SrCuZn3 (Cmcm)

The starting structure is a calculated one from the Alexandria database (agm005807376).

How was it computed?
We optimised the atoms and lattice with plane-wave r2SCAN in our DFT code, keeping the symmetry. We then ran the hybrid HSE06 (our DFT code) on the result. For comparison we relaxed it with PBEsol (our DFT code) and the machine-learned potential PET-OMat-S.

Computing times, on virtual CPUs of a shared AMD EPYC server
Method | k-points | One run
r2SCAN (our DFT code) | 6×6×6 | 86 s on 1 CPU
r2SCAN (VASP) | 6×6×6 | not given
PBEsol (our DFT code) | 6×6×6 | 59 s on 1 CPU
r2SCAN+D3(BJ) (our DFT code) | 6×6×6 | 70 s on 1 CPU
HSE06 (our DFT code) | 6×6×6 | 66 s on 8 CPUs
HSEsol (our DFT code) | 6×6×6 | 69 s on 8 CPUs
PET-OMat-S | n/a | under 1 s on 1 CPU
One run is the wall time to compute the 10-atom cell from scratch, at fixed geometry with those k-points, plus any analysis of its bands, orbitals and charges, which differs between methods.

HSE06 tends to make a metal's bands too wide and its moments too large, so a GGA is often nearer to measurement. The density of states is a broadened average over interpolated bands, and can be 20% or more from the value at the Fermi level itself.

Where are the atoms?
The crystal is orthorhombic (Cmcm). Its primitive cell in POSCAR format:
SrCuZn3
1.0
3.1155 -5.0307 0
3.1155 5.0307 0
0 0 6.2013
Cu Zn Sr
2 6 2
Direct
0.3604 0.6396 0.75
0.6396 0.3604 0.25
0.1136 0.8864 0.75
0.8864 0.1136 0.25
0.2832 0.2832 0.5
0.7168 0.7168 0.5
0.7168 0.7168 0
0.2832 0.2832 0
0.7625 0.2375 0.75
0.2375 0.7625 0.25

What does the calculation predict?
Formation energy (eV/atom): r2SCAN gives −0.180, PBEsol gives −0.150, PET-OMat-S gives −0.192
Volume per atom (Å³): r2SCAN gives 19.44, PBEsol gives 18.93, PET-OMat-S gives 20.11
Bulk modulus (GPa): PBEsol gives 60, PET-OMat-S gives 49
Density of states at E_F (states/eV per atom): r2SCAN gives 0.53, HSE06 gives 0.47, PBEsol gives 0.59
Shear modulus (GPa): PBEsol gives 16, PET-OMat-S gives 12
Debye temperature from elasticity (K): PBEsol gives 201, PET-OMat-S gives 180
Highest phonon at Γ (cm⁻¹): PBEsol gives 206, PET-OMat-S gives 181

It has no band gap in r2SCAN. It has none in HSE06 or HSEsol either.

What is known of its stability?
At 0 K, PBEsol finds no imaginary vibration at the zone centre.